Relaxed structures: RuNiGeSi

Films of RuNiGeSi with (001) faces were cut to different thicknesses. Each has the bulk's composition, and bare surfaces. Indices refer to the conventional cell of the ordered crystal (P21/m). The in-plane lattice was held at the bulk's, and all atoms relaxed.

RuNiGeSi (P21/m), relaxed in PBE (GPAW):
{"group": "P2_1/m", "cell": {"a": 5.467, "b": 3.136, "c": 6.468, "beta": 90.21}, "sites": [["Ge", "2e", 0.204, 0.25, 0.4456], ["Ni", "2e", 0.4972, 0.75, 0.2759], ["Ru", "2e", 0.0039, 0.25, 0.8045], ["Si", "2e", 0.3099, 0.75, 0.9377]]}

The (001) surface of RuNiGeSi (P21/m), 6.5 Å film, relaxed in PBE (GPAW):
8
Lattice="5.4667 0 0 0 3.1361 0 0 0 18.7677" pbc="T T F"
Ge 4.149 2.352 6.633
Ni 2.661 0.784 7.723
Ru 5.443 0.784 8.074
Si 1.611 2.352 9.016
Si 3.803 0.784 9.752
Ru 5.437 2.352 10.694
Ni 2.753 2.352 11.045
Ge 1.264 0.784 12.135

The (001) surface of RuNiGeSi (P21/m), 12.9 Å film, relaxed in PBE (GPAW):
16
Lattice="5.4667 0 0 0 3.1361 0 0 0 25.2369" pbc="T T F"
Ge 4.167 2.352 6.65
Ni 2.681 0.784 7.73
Ru 5.448 0.784 8.082
Si 1.637 2.352 9.006
Si 3.763 0.784 9.776
Ru 5.405 2.352 10.648
Ni 2.688 2.352 11.187
Ge 1.077 0.784 12.257
Ge 4.31 2.352 12.979
Ni 2.698 0.784 14.05
Ru 5.449 0.784 14.589
Si 1.624 2.352 15.461
Si 3.75 0.784 16.231
Ru 5.406 2.352 17.155
Ni 2.706 2.352 17.507
Ge 1.219 0.784 18.586

The (001) surface of RuNiGeSi (P21/m), 19.4 Å film, relaxed in PBE (GPAW):
24
Lattice="5.4667 0 0 0 3.1361 0 0 0 31.7061" pbc="T T F"
Ge 4.172 2.352 6.649
Ni 2.686 0.784 7.73
Ru 5.451 0.784 8.083
Si 1.64 2.352 9.005
Si 3.765 0.784 9.779
Ru 5.408 2.352 10.645
Ni 2.688 2.352 11.186
Ge 1.076 0.784 12.264
Ge 4.313 2.352 12.978
Ni 2.7 0.784 14.063
Ru 5.439 0.784 14.588
Si 1.644 2.352 15.452
Si 3.716 0.784 16.254
Ru 5.388 2.352 17.119
Ni 2.66 2.352 17.643
Ge 1.047 0.784 18.728
Ge 4.284 2.352 19.442
Ni 2.672 0.784 20.52
Ru 5.419 0.784 21.061
Si 1.595 2.352 21.928
Si 3.72 0.784 22.701
Ru 5.376 2.352 23.623
Ni 2.674 2.352 23.976
Ge 1.188 0.784 25.058
